Relaxed structures: SrMnIrP2

Films of SrMnIrP2 with (100) faces were cut to different thicknesses. Each has the bulk's composition, and bare surfaces. The in-plane lattice was held at the bulk's, and all atoms relaxed.

The (100) surface of SrMnIrP2 (I-4m2), 3.9 Å film, spin-polarized, relaxed in PBEsol (GPAW):
10
Lattice="11.1741 0 0 0 3.937 0 0 0 14.9676" pbc="T T F"
P 2.001 1.968 4.942
Mn 2.98 0 5.493
Sr 0.15 0 6.881
P 8.926 1.968 6.991
Ir 2.704 1.968 7.153
Ir 8.291 0 7.815
P 3.339 0 7.976
Sr 5.737 1.968 8.087
Mn 8.567 1.968 9.475
P 7.588 0 10.025

The (100) surface of SrMnIrP2 (I-4m2), 5.9 Å film, spin-polarized, relaxed in PBEsol (GPAW):
15
Lattice="11.1741 0 0 0 3.937 0 0 0 16.9352" pbc="T T F"
Sr 5.628 1.968 6.126
P 2.046 1.968 6.377
P 9.195 1.968 6.483
Mn 2.971 0 6.716
Ir 8.131 0 6.685
P 4.378 0 8.468
P 6.766 0 8.468
Sr 11.131 0 8.468
Ir 3.172 1.968 8.468
Mn 8.003 1.968 8.468
Mn 2.971 0 10.219
Ir 8.131 0 10.25
P 9.195 1.968 10.453
P 2.046 1.968 10.558
Sr 5.628 1.968 10.81

The (100) surface of SrMnIrP2 (I-4m2), 7.9 Å film, spin-polarized, relaxed in PBEsol (GPAW):
20
Lattice="11.1741 0 0 0 3.937 0 0 0 18.9028" pbc="T T F"
P 2.167 1.968 6.136
Sr 5.669 1.968 6.381
P 9.049 1.968 6.472
Mn 3.041 0 6.658
Ir 8.046 0 6.852
Sr 11.158 0 7.845
Ir 2.966 1.968 8.382
P 4.204 0 8.642
Mn 8.178 1.968 8.671
P 6.98 0 8.84
P 1.393 1.968 10.063
Mn 2.59 0 10.232
P 9.791 1.968 10.261
Ir 8.553 0 10.521
Sr 5.571 1.968 11.058
Ir 2.459 1.968 12.051
Mn 8.628 1.968 12.245
P 3.462 0 12.431
Sr 0.082 0 12.521
P 7.754 0 12.767
